Computed properties of ScLuS3 (R-3c)

This crystal was built from LaLuO3 (R-3c; itself made from LaAlO3 by substitution) by replacing La by Sc, then replacing O by S.

How was it computed?
Quantum ESPRESSO relaxed the cell in PBE, with PseudoDojo 0.4.1 norm-conserving PBE pseudopotentials, cutoffs of 80 Ry for the orbitals and 320 Ry for the density, and Gaussian smearing of 0.02 eV. That geometry also served for r2SCAN (VASP) and PBEsol (VASP). A copy was also relaxed with the machine-learned potential MACE-MPA-0.

Computing times, on virtual CPUs of a shared server
Method | k-points | One run
PBE (Quantum ESPRESSO) | 5×5×5 | 4 min on 8 CPUs
PBEsol (VASP) | 5×5×5 | not given
r2SCAN (VASP) | 5×5×5 | not given
MACE-MPA-0 | n/a | under 1 s on 1 CPU
One run is the wall time to compute the 10-atom cell from scratch, at fixed geometry with those k-points, plus any analysis of its bands, orbitals and charges, which differs between methods.

A machine-learned potential finds that this structure, once disturbed, distorts and gains at least 215 meV per atom. The formation energy's elemental references include the S8 molecule.

Where are the atoms?
data_ScLuS3
_symmetry_space_group_name_H-M 'R-3c'
_symmetry_Int_Tables_number 167
_cell_length_a 6.838
_cell_length_b 6.838
_cell_length_c 17.52
_cell_angle_alpha 90
_cell_angle_beta 90
_cell_angle_gamma 120
loop_
_atom_site_label
_atom_site_fract_x
_atom_site_fract_y
_atom_site_fract_z
S1 0 0.644 0.25
Sc1 0 0 0.25
Lu1 0 0 0

Lu has 6 S at 2.65 Å; Sc has 3 S at 2.43 Å.

What does the calculation predict?
Property | Method and value
Band gap (eV) | PBE gives 1.64, r2SCAN gives 1.97, PBEsol gives 1.58
Formation energy (eV/atom) | PBE gives −1.736, MACE-MPA-0 gives −1.711
Volume per atom (Å³) | PBE gives 23.65, MACE-MPA-0 gives 23.52
Harmonic-mean hole mass (m_e) | PBEsol gives 0.37

In PBE the gap is direct; the valence edge is mainly S p; the conduction edge is mainly Sc d.

What is known of its stability?
At 0 K, MACE-MPA-0 finds it unstable against strain.